Relaxed structures: ZnTe

In ZnTe, one Zn atom in 12 was replaced by Fe, As or Sn. All runs used one cell of 24 atoms, in which the atoms and the lattice relaxed.

Fe substituting for Zn in ZnTe (P6422), 1 in 12, spin-polarized, relaxed in HSE06:
{"group": "C222", "cell": {"a": 8.61, "b": 14.984, "c": 9.739}, "sites": [["Fe", "2a", 0, 0, 0], ["Te", "2c", 0, 0.5, 0.5], ["Te", "2d", 0, 0, 0.5], ["Te", "4k", 0.25, 0.25, 0.4989], ["Te", "8l", 0.1252, 0.375, 0.1663], ["Te", "8l", 0.1255, 0.1257, 0.8329], ["Zn", "2b", 0, 0.5, 0], ["Zn", "4k", 0.25, 0.25, 0.999], ["Zn", "8l", 0.1249, 0.3746, 0.666], ["Zn", "8l", 0.125, 0.1248, 0.3335]]}

Fe substituting for Zn in ZnTe (P6422), 1 in 12, spin-polarized, relaxed in PBEsol:
{"group": "C222", "cell": {"a": 8.508, "b": 14.744, "c": 9.552}, "sites": [["Fe", "2a", 0, 0, 0], ["Te", "2c", 0, 0.5, 0.5], ["Te", "2d", 0, 0, 0.5], ["Te", "4k", 0.25, 0.25, 0.5004], ["Te", "8l", 0.1237, 0.1222, 0.8358], ["Te", "8l", 0.1239, 0.3741, 0.1664], ["Zn", "2b", 0, 0.5, 0], ["Zn", "4k", 0.25, 0.25, 0.9964], ["Zn", "8l", 0.1255, 0.1247, 0.3326], ["Zn", "8l", 0.1266, 0.3752, 0.6671]]}

Fe substituting for Zn in ZnTe (P6422), 1 in 12, spin-polarized, relaxed in r2SCAN:
{"group": "C222", "cell": {"a": 8.585, "b": 14.924, "c": 9.705}, "sites": [["Fe", "2a", 0, 0, 0], ["Te", "2c", 0, 0.5, 0.5], ["Te", "2d", 0, 0, 0.5], ["Te", "4k", 0.25, 0.25, 0.4994], ["Te", "8l", 0.1247, 0.3746, 0.1664], ["Te", "8l", 0.1252, 0.1246, 0.8343], ["Zn", "2b", 0, 0.5, 0], ["Zn", "4k", 0.25, 0.25, 0.998], ["Zn", "8l", 0.1251, 0.1246, 0.3329], ["Zn", "8l", 0.1253, 0.3747, 0.6663]]}

Fe substituting for Zn in ZnTe (P6422), 1 in 12, spin-polarized, relaxed in r2SCAN+rVV10:
{"group": "C222", "cell": {"a": 8.531, "b": 14.83, "c": 9.663}, "sites": [["Fe", "2a", 0, 0, 0], ["Te", "2c", 0, 0.5, 0.5], ["Te", "2d", 0, 0, 0.5], ["Te", "4k", 0.25, 0.25, 0.4994], ["Te", "8l", 0.1247, 0.3746, 0.1664], ["Te", "8l", 0.1251, 0.1245, 0.8342], ["Zn", "2b", 0, 0.5, 0], ["Zn", "4k", 0.25, 0.25, 0.998], ["Zn", "8l", 0.1252, 0.1246, 0.333], ["Zn", "8l", 0.1253, 0.3747, 0.6663]]}

As substituting for Zn in ZnTe (P6422), 1 in 12, spin-polarized, relaxed in HSE06:
{"group": "C222", "cell": {"a": 8.562, "b": 15.056, "c": 9.875}, "sites": [["As", "2a", 0, 0, 0], ["Te", "2c", 0, 0.5, 0.5], ["Te", "2d", 0, 0, 0.5], ["Te", "4k", 0.25, 0.25, 0.5018], ["Te", "8l", 0.1181, 0.1352, 0.8227], ["Te", "8l", 0.1288, 0.3774, 0.1649], ["Zn", "2b", 0, 0.5, 0], ["Zn", "4k", 0.25, 0.25, 0.0018], ["Zn", "8l", 0.1213, 0.3738, 0.6684], ["Zn", "8l", 0.1298, 0.125, 0.3403]]}

As substituting for Zn in ZnTe (P6422), 1 in 12, spin-polarized, relaxed in PBEsol:
{"group": "C222", "cell": {"a": 8.471, "b": 14.873, "c": 9.736}, "sites": [["As", "2a", 0, 0, 0], ["Te", "2c", 0, 0.5, 0.5], ["Te", "2d", 0, 0, 0.5], ["Te", "4k", 0.25, 0.25, 0.5034], ["Te", "8l", 0.1188, 0.1355, 0.8223], ["Te", "8l", 0.1295, 0.3775, 0.1648], ["Zn", "2b", 0, 0.5, 0], ["Zn", "4k", 0.25, 0.25, 0.0023], ["Zn", "8l", 0.1202, 0.3741, 0.6684], ["Zn", "8l", 0.1302, 0.1247, 0.3409]]}

As substituting for Zn in ZnTe (P6422), 1 in 12, spin-polarized, relaxed in r2SCAN:
{"group": "C222", "cell": {"a": 8.534, "b": 15.021, "c": 9.868}, "sites": [["As", "2a", 0, 0, 0], ["Te", "2c", 0, 0.5, 0.5], ["Te", "2d", 0, 0, 0.5], ["Te", "4k", 0.25, 0.25, 0.5009], ["Te", "8l", 0.1191, 0.1357, 0.822], ["Te", "8l", 0.1292, 0.3776, 0.1649], ["Zn", "2b", 0, 0.5, 0], ["Zn", "4k", 0.25, 0.25, 0.0021], ["Zn", "8l", 0.1208, 0.3737, 0.6679], ["Zn", "8l", 0.1293, 0.125, 0.3401]]}

As substituting for Zn in ZnTe (P6422), 1 in 12, spin-polarized, relaxed in r2SCAN+rVV10:
{"group": "C222", "cell": {"a": 8.478, "b": 14.923, "c": 9.828}, "sites": [["As", "2a", 0, 0, 0], ["Te", "2c", 0, 0.5, 0.5], ["Te", "2d", 0, 0, 0.5], ["Te", "4k", 0.25, 0.25, 0.5009], ["Te", "8l", 0.1188, 0.136, 0.8219], ["Te", "8l", 0.1292, 0.3777, 0.1648], ["Zn", "2b", 0, 0.5, 0], ["Zn", "4k", 0.25, 0.25, 0.0024], ["Zn", "8l", 0.1209, 0.3736, 0.6679], ["Zn", "8l", 0.1297, 0.1247, 0.3402]]}

Sn substituting for Zn in ZnTe (P6422), 1 in 12, relaxed in HSE06 (doubtful: the cells may differ in a second way, such as a distortion that only some of them made, so their differences needn't come from the stated change):
24
Lattice="8.5947 0 0 -4.2974 7.5552 -0.1426 0 -0.1863 9.9387" pbc="T T T"
Zn 3.144 5.647 -0.106
Te 3.204 2.237 1.362
Te 5.334 5.652 1.526
Te 7.49 1.831 1.63
Te 0.972 5.679 1.579
Zn 0.029 3.668 3.223
Sn 2.789 -0.062 3.311
Zn 6.522 -0.062 3.311
Zn 4.326 3.764 3.256
Te 3.192 5.6 4.849
Te 5.269 1.752 4.9
Te 1.037 1.779 4.953
Te -1.093 5.194 5.117
Zn 5.269 5.587 6.542
Zn 3.123 1.795 6.632
Zn 7.441 1.784 6.585
Zn 1.075 5.462 6.588
Te 4.288 3.682 8.138
Te 2.143 -0.155 8.28
Te 6.427 -0.155 8.28
Te -0.009 3.563 8.28
Zn 5.373 1.782 9.829
Zn -1.174 5.45 9.786
Zn 0.971 1.657 9.876

Sn substituting for Zn in ZnTe (P6422), 1 in 12, relaxed in PBEsol (doubtful: the cells may differ in a second way, such as a distortion that only some of them made, so their differences needn't come from the stated change):
24
Lattice="8.4874 0 0 -4.2437 7.4386 -0.1298 0 -0.1693 9.7983" pbc="T T T"
Zn 3.094 5.535 -0.091
Te 3.145 2.243 1.341
Te 5.259 5.584 1.522
Te 7.378 1.816 1.609
Te 0.946 5.607 1.559
Zn 0.074 3.616 3.172
Zn 4.318 3.71 3.226
Sn 2.81 -0.056 3.264
Zn 6.468 -0.056 3.264
Te 5.19 1.718 4.839
Te 3.135 5.51 4.789
Te 1.015 1.742 4.876
Te -1.099 5.083 5.057
Zn 5.182 5.562 6.446
Zn 3.066 1.812 6.543
Zn 7.338 1.791 6.489
Zn 1.045 5.403 6.509
Te 4.256 3.649 8.024
Te 2.14 -0.141 8.163
Te 6.358 -0.141 8.163
Te 0.012 3.508 8.172
Zn 5.289 1.754 9.688
Zn -1.178 5.345 9.653
Zn 0.939 1.594 9.75

Sn substituting for Zn in ZnTe (P6422), 1 in 12, relaxed in r2SCAN (doubtful: the cells may differ in a second way, such as a distortion that only some of them made, so their differences needn't come from the stated change):
24
Lattice="8.5619 0 0 -4.281 7.5378 -0.1389 0 -0.1812 9.9333" pbc="T T T"
Te 3.194 2.231 1.364
Te 5.311 5.629 1.518
Te 7.467 1.827 1.629
Te 0.968 5.672 1.58
Zn 0.027 3.663 3.221
Sn 2.758 -0.06 3.309
Zn 6.493 -0.06 3.309
Zn 4.308 3.754 3.258
Te 3.186 5.591 4.85
Te 5.249 1.745 4.899
Te 1.03 1.788 4.961
Te -1.087 5.186 5.115
Zn 5.254 5.572 6.543
Zn 3.116 1.791 6.63
Zn 7.412 1.781 6.589
Zn 1.073 5.455 6.586
Te 4.273 3.674 8.134
Te 2.133 -0.151 8.276
Te 6.399 -0.151 8.276
Te -0.008 3.561 8.278
Zn 5.354 1.781 9.826
Zn -1.165 5.444 9.782
Zn 3.131 5.454 9.824
Zn 0.973 1.664 9.869

Sn substituting for Zn in ZnTe (P6422), 1 in 12, relaxed in r2SCAN+rVV10 (doubtful: the cells may differ in a second way, such as a distortion that only some of them made, so their differences needn't come from the stated change):
24
Lattice="8.5087 0 0 -4.2543 7.4801 -0.1381 0 -0.1795 9.889" pbc="T T T"
Te 3.163 2.226 1.357
Te 5.277 5.596 1.519
Te 7.411 1.819 1.623
Te 0.961 5.635 1.57
Zn 0.046 3.638 3.203
Zn 4.3 3.723 3.247
Sn 2.769 -0.06 3.294
Zn 6.47 -0.06 3.294
Te 3.157 5.542 4.827
Te 5.215 1.725 4.88
Te 1.022 1.764 4.931
Te -1.092 5.134 5.093
Zn 5.21 5.547 6.51
Zn 3.092 1.783 6.6
Zn 7.363 1.773 6.559
Zn 1.059 5.415 6.557
Te 4.252 3.65 8.096
Te 2.125 -0.15 8.239
Te 6.358 -0.15 8.239
Te -0.002 3.531 8.243
Zn -1.162 5.398 9.739
Zn 0.956 1.634 9.829
Zn 5.313 1.766 9.782
Zn 3.109 5.408 9.78
